Trigonal Nb2Zr2TiN5 from first principles

This crystal was derived from Hf2Zr2TiN5 (R-3m; itself made from HfN by substitution) by replacing Hf by Nb.

Quantum ESPRESSO relaxed the cell in PBEsol, with GBRV 1.5 ultrasoft PBEsol pseudopotentials, cutoffs of 50 Ry for the orbitals and 400 Ry for the density, and Gaussian smearing of 0.1 eV. A copy was also relaxed with the machine-learned potential MACE-MPA-0 and SCAN (VASP).

Computing times, on virtual CPUs of a shared server
Method | k-points | One run
PBEsol (Quantum ESPRESSO) | 11×11×11 | 8.7 min on 8 CPUs
SCAN (VASP) | 11×11×11 | not given
MACE-MPA-0 | n/a | under 1 s on 1 CPU
One run is the wall time to compute the 10-atom cell from scratch, at fixed geometry with those k-points, plus any analysis of its bands, orbitals and charges, which differs between methods.

A machine-learned potential finds that this structure, once disturbed, distorts and gains at least 6 meV per atom. The density of states is a broadened average over interpolated bands, and can be 20% or more from the value at the Fermi level itself. A review of the runs doubts the density of states, as the k-mesh, or the interpolation on it, may be too coarse.

Property | Method and value
Formation energy (eV/atom) | PBEsol gives −1.654, MACE-MPA-0 gives −1.432
Volume per atom (Å³) | PBEsol gives 10.74, MACE-MPA-0 gives 11.18, SCAN gives 10.96
Bulk modulus (GPa) | MACE-MPA-0 gives 284
Density of states at E_F (states/eV per atom) | PBEsol gives 0.36, SCAN gives 0.35

It has no band gap in PBEsol, and the states at the Fermi level are mainly Nb d and Zr d.

At 0 K, MACE-MPA-0 finds it unstable, with imaginary vibration in a supercell of 40 atoms (down to 67i cm⁻¹).

Trigonal, R-3m (No. 166, hexagonal axes), with a = 3.117 Å, c = 38.295 Å
N 6c (0, 0, 0.3032), 6c (0, 0, 0.0964), 3b (0, 0, 1/2)
Ti 3a (0, 0, 0)
Zr 6c (0, 0, 0.2018)
Nb 6c (0, 0, 0.3969)